Crystal record: Ga3Al5Sb2As6 (Cm)

Ga3Al5Sb2As6 was derived from Ga3Al5Sb8 (Cm; itself made from AlSb by substitution) by replacing 75% of the Sb by As in an ordered pattern.

The geometry is from r2SCAN (VASP, 450 eV cutoff) under symmetry constraints. Single-point runs followed with the hybrid HSE06 (VASP). Values from PBE (VASP) follow a separate relaxation.

Computing times, on virtual CPUs of a shared server
Method | k-points | One run
r2SCAN (VASP) | 4×4×4 | 7.6 min on 4 CPUs
PBE (VASP) | 4×4×4 | 4.3 min on 2 CPUs
TPSS (VASP) | 4×4×4 | 16 min on 2 CPUs
HSE06 (VASP) | 2×2×2 | 9 min on 4 CPUs
One run is the wall time to compute the 16-atom cell from scratch, at fixed geometry with those k-points, plus any analysis of its bands, orbitals and charges, which differs between methods.

data_Ga3Al5Sb2As6
_symmetry_space_group_name_H-M 'Cm'
_symmetry_Int_Tables_number 8
_cell_length_a 14.2
_cell_length_b 8.199
_cell_length_c 7.094
_cell_angle_alpha 90
_cell_angle_beta 109.52
_cell_angle_gamma 90
loop_
_atom_site_label
_atom_site_fract_x
_atom_site_fract_y
_atom_site_fract_z
Al1 0.2479 0.2374 0.0059
Al2 0.7461 0 0.479
Al3 0.4997 0 0.0045
Al4 0.2593 0 0.5136
Ga1 0.4979 0.2405 0.5034
Ga2 0.0035 0 0.9837
As1 0.0628 0.2544 0.875
As2 0.3122 0.2458 0.3759
Sb1 0.8098 0 0.8708
As3 0.5608 0 0.3717
As4 0.315 0 0.881
Sb2 0.0641 0 0.3757

Property | r2SCAN | HSE06 | PBE
Band gap (eV) | 1.09 | 1.47 | 0.56
Formation energy (eV/atom) | −0.465 | n/a | −0.349
Volume per atom (Å³) | 24.33 | n/a | 25.14
Harmonic-mean electron mass (m_e) | 0.111 | n/a | 0.055
Harmonic-mean hole mass (m_e) | 0.18 | n/a | 0.13

In r2SCAN the gap is direct; the valence edge is mainly As p and Sb p; the conduction edge is mainly Ga s and As s.

At 0 K, the machine-learned potential PET-OMat-S+D3(BJ) finds no imaginary vibration at the zone centre. Its r2SCAN energy of mixing from Ga3Al5Sb8 and Ga3Al5As8 in the Cm structure is +20 meV/atom.